Tetragonal WTa2TiC4 from first principles

This crystal was modelled from ZrTa2TiC4 (I-4m2; itself made from TaC by substitution) by replacing Zr by W.

Method
The geometry is from PBEsol (420 eV cutoff) under symmetry constraints. Values from the machine-learned potential PET-OMat-S follow a separate relaxation.

Computing times, on virtual CPUs of a shared Intel Xeon (Granite Rapids) server
Method | k-points | One run
PBEsol | 12×12×12 | 2.1 min on 1 CPU
r2SCAN | 12×12×12 | 2.1 min on 4 CPUs
PET-OMat-S | n/a | under 1 s on 1 CPU
One run is the wall time to compute the 8-atom cell from scratch, at fixed geometry with those k-points, plus any analysis of its bands, orbitals and charges, which differs between methods.

The density of states is a broadened average over interpolated bands, and can be 20% or more from the value at the Fermi level itself. The formation energy's elemental references include diamond-cubic C.

Structure
data_WTa2TiC4
_symmetry_space_group_name_H-M 'I-4m2'
_symmetry_Int_Tables_number 119
_cell_length_a 4.382
_cell_length_b 4.382
_cell_length_c 8.738
_cell_angle_alpha 90
_cell_angle_beta 90
_cell_angle_gamma 90
loop_
_atom_site_label
_atom_site_fract_x
_atom_site_fract_y
_atom_site_fract_z
C1 0 0 0.25
C2 0.5 0 0.0032
Ti1 0.5 0 0.25
W1 0 0 0
Ta1 0 0 0.5
Ta2 0 0.5 0.25

Properties
Property | Method and value
Formation energy (eV/atom) | PBEsol gives −0.593, PET-OMat-S gives −0.535
Volume per atom (Å³) | PBEsol gives 10.49, PET-OMat-S gives 10.80
Bulk modulus (GPa) | PBEsol gives 340, PET-OMat-S gives 313
Density of states at E_F (states/eV per atom) | PBEsol gives 0.35
Shear modulus (GPa) | PBEsol gives 232, PET-OMat-S gives 174
Debye temperature from elasticity (K) | PBEsol gives 644, PET-OMat-S gives 563
Highest phonon at Γ (cm⁻¹) | PBEsol gives 661, PET-OMat-S gives 637

It has no band gap in PBEsol, and the states at the Fermi level are mainly Ta d, W d and Ti d.

Stability
At 0 K, PBEsol finds an imaginary vibration in a supercell of 216 atoms, which may only come from too few k-points.